Trigonal Ag2Mn3VO8 from first principles

The starting structure is that of Li2Ni3SbO8 (P31c), with Ni replaced by Mn, Li replaced by Ag, and Sb replaced by V.

VASP relaxed the atoms and the lattice in PBE+U, with PBE PAW potentials (O, V_pv, Mn_pv, Ag), a 520 eV cutoff, Gaussian smearing of 0.05 eV, U = 3.25 eV on V d, U = 3.9 eV on Mn d and 4×4×2 k-points along the computed cell's own vectors. r2SCAN was run once at that geometry, with no U, from the same starting spins. The spins are collinear and spin–orbit coupling is left out, so no moment has an orbital part. An atom's moment is the part within a sphere round it, so the atoms' moments needn't add up to the cell's. In a test, such moments on V to Ni lay typically 0.2 to 0.4 μB from measured ordered moments. In a test, a search of spin orders like the one below ended with antiparallel spins for three in four known antiferromagnets, and with parallel ones for seven in eight ferromagnets.

Computing times, on virtual CPUs of a shared server
Method | k-points | Work | Runs | Total CPU time
PBE+U (VASP) | 4×4×2 | 1 cell of 28 atoms, relaxed | 4 | 2.1 h
r2SCAN (VASP) | 4×4×2 | 1 cell of 28 atoms, fixed geometry | 1 | 40 min
A total includes any relaxation, mostly from another method's geometry, and further runs for band edges, spin states, other properties or references, whose cells and meshes can differ.

The PBE+U formation energy is against the pure elements, each relaxed by the same method but with no U on V or Mn. It includes the fitted corrections of Wang et al. (2021) that the Materials Project uses: −0.687 eV for each O, −1.700 eV for each V and −1.668 eV for each Mn. In a test on known compounds, such values lay typically 0.05 eV per atom from measured enthalpies, and over 0.18 in one case of ten. It doesn't show whether the crystal is stable against other compounds.

Property | Method and value
Net spin moment of the 28-atom cell | PBE+U gives 24.00 μB, r2SCAN gives 23.99 μB
Formation energy | PBE+U gives −1.643 eV/atom
Volume | PBE+U gives 12.14 Å³ per atom

In PBE+U the state given has parallel spins, and a gap at the computed k-points. Its spins started with sizes of 3 μB on V and 5 μB on Mn. The crystal was first relaxed from a start with parallel spins, and two other patterns of signs were then tried at that geometry. The first state is the one given. The nearest other had antiparallel spins that cancel, and lay 10 meV per atom of Mn above it. So small a difference leaves the true order open. The relaxation kept the symmetry of the atoms and their starting spins. Any distortions of under 0.02 Å were then averaged out.

The crystal is trigonal (P31c). Its 28-atom cell in fractional coordinates:
a, b, c = 6.311, 6.311, 9.857 Å; α, β, γ = 90°, 90°, 120°
O 0.253 0.8665 0.5881
O 0.0688 0.6012 0.3503
O 0.3333 0.6667 0.1279
O 0 0 0.2638
O 0 0 0.7638
O 0.1335 0.3865 0.5881
O 0.5324 0.9312 0.3503
O 0.3988 0.4676 0.3503
O 0.3865 0.1335 0.0881
O 0.6135 0.747 0.5881
O 0.4676 0.3988 0.8503
O 0.6012 0.0688 0.8503
O 0.6667 0.3333 0.6279
O 0.747 0.6135 0.0881
O 0.9312 0.5324 0.8503
O 0.8665 0.253 0.0881
V 0.3333 0.6667 0.4992
V 0.6667 0.3333 0.9992
Mn 0.2213 0.8669 0.2228
Mn 0.1331 0.3544 0.2228
Mn 0.6456 0.7787 0.2228
Mn 0.3544 0.1331 0.7228
Mn 0.7787 0.6456 0.7228
Mn 0.8669 0.2213 0.7228
Ag 0.3333 0.6667 0.8925
Ag 0 0 0.9869
Ag 0 0 0.4869
Ag 0.6667 0.3333 0.3925

Spin moments in μB, in the same order of atoms:
PBE+U: −0.04 −0.04 −0.09 −0.05 −0.05 −0.04 −0.04 −0.04 −0.04 −0.04 −0.04 −0.04 −0.09 −0.04 −0.04 −0.04 0.23 0.23 3.93 3.93 3.93 3.93 3.93 3.93 −0.06 0.02 0.02 −0.06
r2SCAN: −0.01 0.03 −0.01 0.00 0.00 −0.01 0.03 0.03 −0.01 −0.01 0.03 0.03 −0.01 −0.01 0.03 −0.01 0.23 0.23 3.75 3.75 3.75 3.75 3.75 3.75 −0.02 0.03 0.03 −0.02